Orthorhombic RhPtZnSn from first principles

RhPtZnSn was modelled from RhPtZnIn (Pmmm) by replacing In by Sn.

How was it computed?
The geometry is from r2SCAN (our DFT code, 500 eV cutoff) under symmetry constraints. Values from the hybrid HSE06 (our DFT code) follow a separate relaxation.

Computing times, on virtual CPUs of a shared AMD EPYC server
Method | k-points | One run
r2SCAN (our DFT code) | 11×9×9 | 47 s on 1 CPU
MS0 (VASP) | 11×9×9 | not given
r2SCAN+D3(BJ)-ATM (our DFT code) | 11×9×9 | 37 s on 1 CPU
HSE06 (our DFT code) | 9×7×7 | 58 s on 2 CPUs
PBEsol+DMFT (w2dynamics) | 12×10×10 | not given
One run is the wall time to compute the 4-atom cell from scratch, at fixed geometry with those k-points, plus any analysis of its bands, orbitals and charges, which differs between methods. DMFT's k-points and times are for primitive cells, which can have fewer atoms, and one run covers its bands and all the iterations of its loop.

The plasma energy is the unscreened one, from the bands' slopes on the Fermi surface, which was sampled on a fine grid of its own, and not on the k-mesh. It is not the plasmon's energy, which is shifted by transitions between bands. Among metals that have been measured, Drude fits to optical data mostly come within 10% of such values for simple and noble metals. They are up to about 40% lower for transition metals and their compounds, and lower still for strongly correlated ones. The mean over directions is a root mean square. Spin-orbit coupling can matter with Pt: in tests on metals with 5d elements, it lowered the plasma energy by 5% typically and 17% at most. The product ρλ of resistivity and mean free path follows from the Fermi surface alone, which was sampled on a fine grid of its own, and not on the k-mesh. It assumes one mean free path λ for all electrons, and gives neither ρ nor λ by itself. The smaller it is, the less resistivity a thin film's or wire's surfaces add. As a guide to real films it is rough: among metals that have been measured, fits to resistivity against thickness match it for some, and are larger for most, at times tenfold. The mean over directions is a harmonic one. Spin-orbit coupling can matter with Pt: in tests on W and Pt, it raised ρλ by 10 to 25%. HSE06 tends to make a metal's bands too wide and its moments too large, so a GGA is often nearer to measurement.

Where are the atoms?
The crystal is orthorhombic (Pmmm). Its primitive cell in extended XYZ format, in Å:
4
Lattice="3.6423 0 0 0 4.0868 0 0 0 4.1774" pbc="T T T"
Zn 1.821 0 2.089
Rh 0 0 0
Sn 1.821 2.043 0
Pt 0 2.043 2.089

What is known of its stability?
At 0 K, PBEsol in the program VASP finds no imaginary vibration at the zone centre.

What does the calculation predict?
Property | Method and value
Formation energy (eV/atom) | r2SCAN gives −0.458, HSE06 gives −0.622
Volume per atom (Å³) | r2SCAN gives 15.55, HSE06 gives 15.51
Drude plasma energy (mean over directions), in eV | r2SCAN gives 6.60
Resistivity times mean free path, ρλ (mean over directions), in 10⁻¹⁶ Ω m² | r2SCAN gives 11.7

It has no band gap in r2SCAN. It has none in HSE06 either. BLYP in the program VASP disagrees on the volume per atom, giving 17.11 Å³. Dynamical mean-field theory (PBEsol+DMFT in w2dynamics; U = 4.5 eV and J = 0.67 eV on Rh d) describes the paramagnet at 600 K. Such results depend on U and J. The paramagnet is a Fermi liquid. It has a mass enhancement of 1.1 and no large unscreened d moment.